Relaxed structures: Rh3Co4

Films of Rh3Co4 with (11-20) faces were cut to different thicknesses. Each has the bulk's composition, and bare surfaces. Indices refer to the conventional cell of the ordered crystal (R3m). On the cubic axes of the simpler crystal in which Co and Rh aren't told apart, (11-20) is of the type {110}. The in-plane lattice was held at the bulk's, and all atoms relaxed.

The (11-20) surface of Rh3Co4 (R3m), 3.9 Å film, spin-polarized, relaxed in PBEsol:
21
Lattice="14.5253 -0.0001 0 -0.4618 4.4623 0 0 0 15.5902" pbc="T T F"
Rh 10.223 0.327 6.552
Rh 2.029 0.969 6.551
Rh 12.149 3.484 6.557
Co 8.02 1.586 6.682
Co -0.208 2.219 6.679
Co 5.918 2.873 6.688
Co 3.829 4.159 6.694
Co 0.054 0.026 7.795
Co 6.162 0.652 7.795
Rh 12.341 1.242 7.795
Co 4.042 1.924 7.795
Rh 10.005 2.565 7.795
Rh 1.8 3.195 7.795
Co 7.788 3.786 7.795
Co 8.02 1.586 8.908
Co -0.208 2.219 8.912
Co 5.918 2.873 8.902
Co 3.829 4.159 8.896
Rh 10.223 0.327 9.038
Rh 2.029 0.969 9.039
Rh 12.149 3.484 9.033

The (11-20) surface of Rh3Co4 (R3m), 3.9 Å film, spin-polarized, relaxed in r2SCAN (doubtful):
21
Lattice="14.7392 0.0076 0 -0.4663 4.5052 0 0 0 15.5902" pbc="T T F"
Rh 10.336 0.357 6.487
Rh 2.049 0.956 6.49
Rh 12.38 3.524 6.488
Co 8.164 1.613 6.696
Co -0.208 2.237 6.674
Co 5.989 2.898 6.711
Co 3.863 4.213 6.701
Co 0.054 0.015 7.795
Co 6.255 0.647 7.795
Rh 12.498 1.245 7.795
Co 4.024 1.917 7.795
Rh 10.239 2.638 7.795
Rh 1.814 3.212 7.795
Co 7.962 3.849 7.795
Co 8.164 1.613 8.894
Co -0.208 2.237 8.916
Co 5.989 2.898 8.879
Co 3.863 4.213 8.889
Rh 10.336 0.357 9.103
Rh 2.049 0.956 9.1
Rh 12.38 3.524 9.103

The (11-20) surface of Rh3Co4 (R3m), 5.2 Å film, spin-polarized, relaxed in PBEsol:
28
Lattice="14.5253 -0.0001 0 -0.4618 4.4623 0 0 0 16.8852" pbc="T T F"
Rh 10.21 0.372 6.516
Rh 2.025 0.922 6.508
Rh 12.163 3.503 6.515
Co -0.189 2.23 6.719
Co 8.014 1.628 6.766
Co 5.917 2.868 6.807
Co 3.82 4.099 6.768
Rh 12.341 1.275 7.718
Co 4.026 1.855 7.741
Rh 10.032 2.601 7.719
Co 6.148 0.633 7.778
Rh 1.799 3.155 7.763
Co 7.81 3.872 7.761
Co -0.428 4.454 7.75
Rh 2.029 0.924 9.122
Co 8.041 1.641 9.124
Co -0.197 2.223 9.135
Co 5.917 2.864 9.107
Co 3.796 4.086 9.144
Rh 10.263 0.37 9.167
Rh 12.11 3.506 9.168
Co 6.148 0.637 10.078
Co 4.051 1.868 10.117
Co 7.783 3.859 10.119
Co -0.42 4.461 10.166
Rh 12.394 1.272 10.371
Rh 9.979 2.603 10.369
Rh 1.794 3.153 10.377

The (11-20) surface of Rh3Co4 (R3m), 5.2 Å film, spin-polarized, relaxed in r2SCAN:
28
Lattice="14.7392 0.0076 0 -0.4663 4.5052 0 0 0 16.8852" pbc="T T F"
Rh 10.338 0.427 6.475
Rh 2.072 0.911 6.489
Rh 12.362 3.518 6.471
Co 8.136 1.662 6.795
Co -0.186 2.217 6.755
Co 6 2.901 6.827
Co 3.865 4.157 6.786
Rh 12.536 1.257 7.719
Co 4.079 1.875 7.74
Rh 10.165 2.687 7.7
Co 7.929 3.943 7.75
Co -0.428 4.476 7.726
Co 6.235 0.639 7.776
Rh 1.834 3.164 7.751
Rh 2.067 0.912 9.134
Co 8.162 1.69 9.136
Co 6.002 2.891 9.11
Co 3.846 4.128 9.145
Rh 10.398 0.435 9.185
Co -0.194 2.223 9.16
Rh 12.302 3.509 9.167
Co 6.233 0.648 10.059
Co 4.098 1.905 10.099
Co 7.903 3.915 10.09
Co -0.419 4.47 10.13
Rh 12.595 1.265 10.415
Rh 10.105 2.679 10.41
Rh 1.839 3.164 10.396

The (11-20) surface of Rh3Co4 (R3m), 6.5 Å film, spin-polarized, relaxed in PBEsol:
35
Lattice="14.5253 -0.0001 0 -0.4618 4.4623 0 0 0 18.1803" pbc="T T F"
Rh 10.196 0.338 6.524
Rh 2.043 0.946 6.539
Rh 12.161 3.499 6.518
Co -0.179 2.228 6.712
Co 7.981 1.592 6.757
Co 5.911 2.871 6.789
Co 3.841 4.149 6.759
Rh 12.347 1.267 7.706
Rh 10.011 2.574 7.705
Rh 1.813 3.173 7.741
Co 4.044 1.906 7.814
Co 7.786 3.83 7.812
Co -0.419 4.46 7.787
Co 6.151 0.639 7.855
Rh 10.238 0.339 9.09
Rh 2.019 0.934 9.09
Co 8.041 1.646 9.09
Co -0.214 2.191 9.09
Co 5.914 2.87 9.09
Rh 12.139 3.505 9.09
Co 3.822 4.122 9.09
Co 6.151 0.639 10.326
Co 4.044 1.906 10.367
Rh 1.813 3.173 10.439
Co 7.786 3.83 10.368
Co -0.419 4.46 10.393
Rh 12.347 1.267 10.474
Rh 10.011 2.574 10.475
Co 7.981 1.592 11.423
Co 5.911 2.871 11.391
Co 3.841 4.149 11.421
Co -0.179 2.228 11.468
Rh 2.043 0.946 11.642
Rh 10.196 0.338 11.656
Rh 12.161 3.499 11.662

The (11-20) surface of Rh3Co4 (R3m), 6.5 Å film, spin-polarized, relaxed in r2SCAN (doubtful):
35
Lattice="14.7392 0.0076 0 -0.4663 4.5052 0 0 0 18.1803" pbc="T T F"
Rh 10.326 0.373 6.488
Rh 2.088 0.944 6.514
Rh 12.356 3.529 6.485
Co -0.182 2.237 6.714
Co 8.114 1.632 6.766
Co 5.988 2.902 6.819
Co 3.89 4.193 6.763
Rh 12.54 1.272 7.696
Rh 10.156 2.633 7.689
Rh 1.84 3.195 7.718
Co 4.076 1.904 7.813
Co 7.926 3.883 7.827
Co -0.416 4.493 7.792
Co 6.242 0.647 7.853
Rh 10.363 0.377 9.09
Rh 2.062 0.939 9.09
Co 8.153 1.638 9.09
Co -0.205 2.22 9.09
Co 5.985 2.902 9.09
Rh 12.346 3.533 9.09
Co 3.873 4.173 9.09
Co 6.242 0.647 10.328
Co 4.076 1.904 10.367
Co 7.926 3.883 10.354
Co -0.416 4.493 10.388
Rh 12.54 1.272 10.484
Rh 10.156 2.633 10.491
Rh 1.84 3.195 10.462
Co 8.114 1.632 11.415
Co 5.988 2.902 11.361
Co 3.89 4.193 11.418
Co -0.182 2.237 11.466
Rh 10.326 0.373 11.692
Rh 2.088 0.944 11.667
Rh 12.356 3.529 11.695
